Computed properties of In5Ga3Se5S3 (P3m1)

The starting structure is that of InSe (P6_3/mmc), with 3/8 of the In replaced by Ga and 3/8 of the Se replaced by S in one ordered arrangement.

How was it computed?
We optimised the atoms and lattice with plane-wave r2SCAN+D3(BJ) in our DFT code, keeping the symmetry. For comparison we relaxed it with rVV10 (our DFT code), the machine-learned potential PET-OMat-S+D3(BJ) and BEEF-vdW (VASP).

Computing times, on virtual CPUs of a shared AMD EPYC server
Method | k-points | One run
r2SCAN+D3(BJ) (our DFT code) | 8×8×1 | 1.7 min on 1 CPU
r2SCAN+D3(BJ) (VASP) | 8×8×1 | not given
rVV10 (our DFT code) | 8×8×1 | 70 s on 1 CPU
BEEF-vdW (VASP) | 8×8×1 | not given
r2SCAN+D3(BJ)-ATM (our DFT code) | 8×8×1 | 56 s on 1 CPU
DD-r2SCANH (our DFT code) | 5×5×1 | 76 s on 4 CPUs
HSE06+D3(BJ) (our DFT code) | 3×3×1 | 55 s on 2 CPUs
HSE06+D3(BJ) (VASP) | 3×3×1 | not given
PET-OMat-S+D3(BJ) | n/a | under 1 s on 1 CPU
One run is the wall time to compute the 16-atom cell from scratch, at fixed geometry with those k-points, plus any analysis of its bands, orbitals and charges, which differs between methods. One run of DD-r2SCANH (our DFT code) leaves out the run for its permittivity. Semilocal runs correct the energies, forces and stresses of HSE06+D3(BJ) (our DFT code) and HSE06+D3(BJ) (VASP) for a coarse k-mesh, and a single run's time leaves them out.

The formation energy's elemental references include the S8 molecule. BEEF-vdW is a GGA with nonlocal correlation for dispersion forces, fitted with surface chemistry in mind.

Where are the atoms?
The crystal is trigonal (P3m1). Its primitive cell in POSCAR format:
In5Ga3Se5S3
1.0
1.9276 3.3388 0
-3.8553 0 0
0 0 32.9245
S Ga Se In
3 3 5 5
Direct
0 0 0.1966
0.3333 0.6667 0.7999
0 0 0.7072
0.3333 0.6667 0.1679
0 0 0.4135
0 0 0.915
0.3333 0.6667 0.2931
0 0 0.0473
0.3333 0.6667 0.4474
0 0 0.5459
0.3333 0.6667 0.9489
0 0 0.3342
0.3333 0.6667 0.0885
0.3333 0.6667 0.6717
0 0 0.8355
0.3333 0.6667 0.5871

What is known of its stability?
At 0 K, rVV10 finds no imaginary vibration at the zone centre, though BEEF-vdW finds it unstable, with imaginary vibration at the zone centre (down to 35i cm⁻¹).

What does the calculation predict?
Property | Method and value
Formation energy (eV/atom) | r2SCAN+D3(BJ) gives −0.682, rVV10 gives −0.537, PET-OMat-S+D3(BJ) gives −0.534, BEEF-vdW gives −0.551
Bulk modulus (GPa) | rVV10 gives 30, PET-OMat-S+D3(BJ) gives 29
Shear modulus (GPa) | rVV10 gives 15, PET-OMat-S+D3(BJ) gives 16